Relaxed structures: Si2N2O

Biaxial strain was applied to Si2N2O in the (010) plane. Positive strain is tensile. The atoms and the rest of the lattice relaxed, so that the only stress is the imposed one.

Si2N2O (Cmc21), -1.5% biaxial strain in the (010) plane, relaxed in r2SCAN:
{"group": "Cmc2_1", "cell": {"a": 8.752, "b": 5.537, "c": 4.783}, "sites": [["N", "8b", 0.2152, 0.1251, 0.8495], ["O", "4a", 0, 0.2182, 0.439], ["Si", "8b", 0.1768, 0.1509, 0.5004]]}

Si2N2O (Cmc21), -3% biaxial strain in the (010) plane, relaxed in r2SCAN:
{"group": "Cmc2_1", "cell": {"a": 8.618, "b": 5.569, "c": 4.71}, "sites": [["N", "8b", 0.2116, 0.1262, 0.8545], ["O", "4a", 0, 0.2258, 0.4289], ["Si", "8b", 0.1766, 0.1513, 0.5005]]}

Si2N2O (Cmc21), -4.5% biaxial strain in the (010) plane, relaxed in r2SCAN:
{"group": "Cmc2_1", "cell": {"a": 8.485, "b": 5.598, "c": 4.637}, "sites": [["N", "8b", 0.2077, 0.1273, 0.8595], ["O", "4a", 0, 0.2334, 0.4192], ["Si", "8b", 0.1763, 0.1517, 0.5004]]}

Si2N2O (Cmc21), -4.5% biaxial strain in the (010) plane, other dimensions held, relaxed in r2SCAN:
{"group": "Cmc2_1", "cell": {"a": 8.485, "b": 5.502, "c": 4.637}, "sites": [["N", "8b", 0.2038, 0.1287, 0.86], ["O", "4a", 0, 0.2452, 0.4178], ["Si", "8b", 0.1746, 0.1549, 0.5006]]}
